Relaxed structures: Sc2WBiO8

Films of Sc2WBiO8 with (010) faces were cut to different thicknesses. Each has the bulk's composition, and bare surfaces. Indices refer to the conventional cell of the ordered crystal (Cmmm). The in-plane lattice was held at the bulk's, and all atoms relaxed.

Sc2WBiO8 (Cmmm), relaxed in PBEsol:
{"group": "Cmmm", "cell": {"a": 6.694, "b": 6.857, "c": 6.506}, "sites": [["Bi", "2a", 0, 0, 0], ["O", "4g", 0.181, 0.5, 0], ["O", "4h", 0.212, 0.5, 0.5], ["O", "8n", 0, 0.192, 0.2837], ["Sc", "4l", 0, 0.5, 0.2576], ["W", "2d", 0, 0, 0.5]]}

Sc2WBiO8 (Cmmm), relaxed in r2SCAN+rVV10:
{"group": "Cmmm", "cell": {"a": 6.693, "b": 6.839, "c": 6.513}, "sites": [["Bi", "2a", 0, 0, 0], ["O", "4g", 0.1826, 0.5, 0], ["O", "4h", 0.2129, 0.5, 0.5], ["O", "8n", 0, 0.1916, 0.283], ["Sc", "4l", 0, 0.5, 0.257], ["W", "2d", 0, 0, 0.5]]}

The (010) surface of Sc2WBiO8 (Cmmm), 3.4 Å film, relaxed in r2SCAN:
12
Lattice="6.5186 0 0 0 6.712 0 0 0 15.6328" pbc="T T F"
O 1.868 3.356 6.532
O 4.65 3.356 6.532
Sc 1.66 0 7.816
Sc 4.859 0 7.816
O 0 1.186 7.816
O 3.259 1.292 7.816
Bi 0 3.356 7.816
W 3.259 3.356 7.816
O 3.259 5.42 7.816
O 0 5.526 7.816
O 1.868 3.356 9.101
O 4.65 3.356 9.101

The (010) surface of Sc2WBiO8 (Cmmm), 3.4 Å film, relaxed in PBEsol:
12
Lattice="6.5065 0 0 0 6.6939 0 0 0 15.6328" pbc="T T F"
O 1.865 3.347 6.526
O 4.641 3.347 6.526
Sc 1.66 0 7.816
Sc 4.846 0 7.816
O 0 1.175 7.816
O 3.253 1.284 7.816
Bi 0 3.347 7.816
W 3.253 3.347 7.816
O 3.253 5.41 7.816
O 0 5.519 7.816
O 1.865 3.347 9.107
O 4.641 3.347 9.107

The (010) surface of Sc2WBiO8 (Cmmm), 3.4 Å film, relaxed in r2SCAN+rVV10:
12
Lattice="6.513 0 0 0 6.6927 0 0 0 15.6328" pbc="T T F"
O 1.865 3.346 6.532
O 4.648 3.346 6.532
Sc 1.658 0 7.816
Sc 4.855 0 7.816
O 0 1.183 7.816
O 3.256 1.288 7.816
Bi 0 3.346 7.816
W 3.256 3.346 7.816
O 3.256 5.404 7.816
O 0 5.51 7.816
O 1.865 3.346 9.101
O 4.648 3.346 9.101

The (010) surface of Sc2WBiO8 (Cmmm), 6.9 Å film, relaxed in r2SCAN:
24
Lattice="6.5186 0 0 0 6.712 0 0 0 19.0614" pbc="T T F"
O 1.861 3.356 6.373
O 4.657 3.356 6.373
W 3.259 3.356 7.505
O 3.259 1.389 7.698
Bi 0 3.356 7.699
O 3.259 5.323 7.698
O 0 1.202 7.764
O 0 5.51 7.764
Sc 1.685 0 8.072
Sc 4.834 0 8.072
O 1.832 3.356 9.019
O 4.687 3.356 9.019
O 1.832 0 10.042
O 4.687 0 10.042
Sc 1.685 3.356 10.99
Sc 4.834 3.356 10.99
O 0 2.154 11.297
O 0 4.558 11.297
Bi 0 0 11.362
O 3.259 1.967 11.363
O 3.259 4.745 11.363
W 3.259 0 11.557
O 1.861 0 12.688
O 4.657 0 12.688

The (010) surface of Sc2WBiO8 (Cmmm), 6.9 Å film, relaxed in PBEsol:
24
Lattice="6.5065 0 0 0 6.6939 0 0 0 19.0614" pbc="T T F"
O 1.849 3.347 6.378
O 4.658 3.347 6.378
W 3.253 3.347 7.513
O 3.253 1.378 7.694
Bi 0 3.347 7.704
O 3.253 5.316 7.694
O 0 1.187 7.764
O 0 5.507 7.764
Sc 1.687 0 8.074
Sc 4.82 0 8.074
O 1.844 3.347 9.026
O 4.663 3.347 9.026
O 1.844 0 10.035
O 4.663 0 10.035
Sc 1.687 3.347 10.988
Sc 4.82 3.347 10.988
O 0 2.16 11.298
O 0 4.534 11.298
Bi 0 0 11.357
O 3.253 1.969 11.367
O 3.253 4.725 11.367
W 3.253 0 11.549
O 1.849 0 12.684
O 4.658 0 12.684

The (010) surface of Sc2WBiO8 (Cmmm), 6.9 Å film, relaxed in r2SCAN+rVV10:
24
Lattice="6.513 0 0 0 6.6927 0 0 0 19.0614" pbc="T T F"
O 1.856 3.346 6.379
O 4.657 3.346 6.379
W 3.256 3.346 7.509
O 3.256 1.383 7.703
Bi 0 3.346 7.706
O 3.256 5.31 7.703
O 0 1.199 7.774
O 0 5.494 7.774
Sc 1.684 0 8.074
Sc 4.829 0 8.074
O 1.833 3.346 9.022
O 4.68 3.346 9.022
O 1.833 0 10.04
O 4.68 0 10.04
Sc 1.684 3.346 10.988
Sc 4.829 3.346 10.988
O 0 2.147 11.288
O 0 4.545 11.288
Bi 0 0 11.355
O 3.256 1.963 11.359
O 3.256 4.729 11.359
W 3.256 0 11.552
O 1.856 0 12.683
O 4.657 0 12.683

The (010) surface of Sc2WBiO8 (Cmmm), 10.3 Å film, relaxed in r2SCAN:
36
Lattice="6.5186 0 0 0 6.712 0 0 0 22.49" pbc="T T F"
O 1.808 3.356 6.518
O 4.711 3.356 6.518
O 3.259 1.363 7.648
W 3.259 3.356 7.605
O 3.259 5.349 7.648
O 0 1.218 7.725
O 0 5.494 7.725
Sc 1.685 0 7.923
Sc 4.834 0 7.923
Bi 0 3.356 7.905
O 1.885 3.356 9.118
O 4.634 3.356 9.118
O 1.861 0 9.915
O 4.657 0 9.915
Bi 0 0 11.245
W 3.259 0 11.245
O 3.259 1.896 11.245
O 0 2.154 11.245
Sc 1.674 3.356 11.245
Sc 4.845 3.356 11.245
O 0 4.558 11.245
O 3.259 4.816 11.245
O 1.861 0 12.575
O 4.657 0 12.575
O 1.885 3.356 13.372
O 4.634 3.356 13.372
Sc 1.685 0 14.567
Sc 4.834 0 14.567
Bi 0 3.356 14.585
O 0 1.218 14.765
O 3.259 1.363 14.842
O 3.259 5.349 14.842
O 0 5.494 14.765
W 3.259 3.356 14.885
O 1.808 3.356 15.972
O 4.711 3.356 15.972

The (010) surface of Sc2WBiO8 (Cmmm), 10.3 Å film, relaxed in PBEsol:
36
Lattice="6.5065 0 0 0 6.6939 0 0 0 22.49" pbc="T T F"
O 1.797 3.347 6.525
O 4.709 3.347 6.525
W 3.253 3.347 7.618
O 0 1.204 7.727
O 3.253 1.353 7.651
O 3.253 5.34 7.651
O 0 5.49 7.727
Sc 1.685 0 7.93
Sc 4.822 0 7.93
Bi 0 3.347 7.907
O 1.894 3.347 9.129
O 4.612 3.347 9.129
O 1.857 0 9.914
O 4.65 0 9.914
Bi 0 0 11.245
W 3.253 0 11.245
O 3.253 1.898 11.245
O 0 2.155 11.245
Sc 1.673 3.347 11.245
Sc 4.833 3.347 11.245
O 0 4.538 11.245
O 3.253 4.796 11.245
O 1.857 0 12.576
O 4.65 0 12.576
O 1.894 3.347 13.361
O 4.612 3.347 13.361
Sc 1.685 0 14.56
Sc 4.822 0 14.56
Bi 0 3.347 14.583
O 0 1.204 14.763
O 3.253 1.353 14.839
O 3.253 5.34 14.839
O 0 5.49 14.763
W 3.253 3.347 14.872
O 1.797 3.347 15.965
O 4.709 3.347 15.965

The (010) surface of Sc2WBiO8 (Cmmm), 10.3 Å film, relaxed in r2SCAN+rVV10:
36
Lattice="6.513 0 0 0 6.6927 0 0 0 22.49" pbc="T T F"
O 1.801 3.346 6.532
O 4.712 3.346 6.532
W 3.256 3.346 7.617
O 0 1.215 7.741
O 3.256 1.358 7.661
O 3.256 5.335 7.661
O 0 5.478 7.741
Sc 1.683 0 7.93
Sc 4.83 0 7.93
Bi 0 3.346 7.924
O 1.886 3.346 9.129
O 4.627 3.346 9.129
O 1.857 0 9.918
O 4.656 0 9.918
Bi 0 0 11.245
W 3.256 0 11.245
O 3.256 1.893 11.245
O 0 2.147 11.245
Sc 1.674 3.346 11.245
Sc 4.839 3.346 11.245
O 0 4.546 11.245
O 3.256 4.799 11.245
O 1.857 0 12.572
O 4.656 0 12.572
O 1.886 3.346 13.361
O 4.627 3.346 13.361
Sc 1.683 0 14.56
Sc 4.83 0 14.56
Bi 0 3.346 14.566
O 0 1.215 14.749
O 0 5.478 14.749
O 3.256 1.358 14.829
O 3.256 5.335 14.829
W 3.256 3.346 14.873
O 1.801 3.346 15.958
O 4.712 3.346 15.958
